Relaxed structures: CaHfTe3

In CaHfTe3, a fraction x of the Hf atoms was replaced by Zr. Every composition used one cell of 20 atoms with 4 of these sites, and the atoms and the lattice relaxed.

CaHfTe3 (Pnma), relaxed in PBEsol (Quantum ESPRESSO):
{"group": "Pnma", "cell": {"a": 7.792, "b": 10.628, "c": 7.162}, "sites": [["Ca", "4c", 0.1214, 0.25, 0.051], ["Hf", "4b", 0, 0, 0.5], ["Te", "4c", 0.0234, 0.75, 0.3572], ["Te", "8d", 0.177, 0.5646, 0.8361]]}
